Computed properties of CaMn3O6 (R3)

CaMn3O6 was modelled from MgMn3O6 (R3) by replacing Mg by Ca.

Structure relaxed by HSE06 in our DFT code. Also run on that structure: LDA+U (VASP; U = 4.5 eV on Mn d). Relaxed separately: r2SCAN (our DFT code).

Computing times, on virtual CPUs of a shared AMD EPYC server
Method | k-points | One run
HSE06 (our DFT code) | 3×3×3 | 53 s on 1 CPU
r2SCAN (our DFT code) | 7×7×7 | 1.9 min on 1 CPU
LDA+U (VASP) | 7×7×7 | not given
TPSS (VASP) | 7×7×7 | not given
rMGGAC (VASP) | 7×7×7 | not given
r2SCAN50 (our DFT code) | 3×3×3 | 2.1 min on 1 CPU
PBEsol+DMFT (w2dynamics) | 8×8×8 | not given
One run is the wall time to compute the 10-atom cell from scratch, at fixed geometry with those k-points, plus any analysis of its bands, orbitals and charges, which differs between methods. Semilocal runs correct the energies, forces and stresses of HSE06 (our DFT code) and r2SCAN50 (our DFT code) for a coarse k-mesh, and a single run's time leaves them out. DMFT's k-points and times are for primitive cells, which can have fewer atoms, and one run covers its bands and all the iterations of its loop.

The formation energy's elemental references include antiferromagnetic fcc Mn. The HSE06 k-mesh is coarse, which can put its gap about 0.05 eV off. Bulk CaMn3O6 was computed with one antiparallel order, which can lower its symmetry. At its relaxed geometry under PBEsol, the parallel order ends about 145 meV per magnetic atom higher, and no other order was tried.

Property | HSE06 | r2SCAN | LDA+U
Band gap (eV) | 2.62 | 1.13 | 1.44
Formation energy (eV/atom) | −2.043 | −2.330 | n/a
Spin moment per atom (μB) | 0.10 | 0.10 | 0.10
Volume per atom (Å³) | 10.79 | 10.67 | n/a
Harmonic-mean hole mass (m_e) | n/a | 2.49 | n/a

r2SCAN50 typically makes a semiconductor's gap 2.2 eV too wide. The hybrid r2SCAN50 in our DFT code disagrees on the band gap, giving 6.37 eV. Local-orbital LDA in the program CP2K disagrees on the harmonic-mean hole mass, giving 3.43 m_e. Dynamical mean-field theory (PBEsol+DMFT in w2dynamics; U = 6.8 eV and J = 0.76 eV on Mn d; a static U of 8 eV on O p) describes the paramagnet at 600 K. Such results depend on U and J, and a gap is typically 0.6 eV off. The paramagnet is an insulator, whose states are 62% Mn d just below the gap and 77% just above. It has a gap of about 2.3 eV and unscreened d moments of up to 4.8 μB. These are doubtful, since the loop parted the Mn sites' d counts by 0.6 electrons, which may be an artefact of its fixed density.

At 0 K, HSE06 finds no imaginary vibration at the zone centre.

The crystal is trigonal (R3). Its primitive cell in extended XYZ format, in Å:
10
Lattice="-4.869 -1.4601 2.5289 -4.869 2.9202 0 -4.869 -1.4601 -2.5289" pbc="T T T"
O -7.967 1.355 0.968
O -7.967 -1.516 0.689
O -7.967 0.161 -1.657
O -5.854 -1.406 -0.492
O -5.854 1.129 -0.972
O -5.854 0.277 1.464
Ca -0.097 0 0
Mn -11.714 0 0
Mn -7.001 0 0
Mn -3.99 0 0

Ca has 6 O at 2.22 to 2.44 Å; Mn has 6 O at 1.88 to 2.39 Å.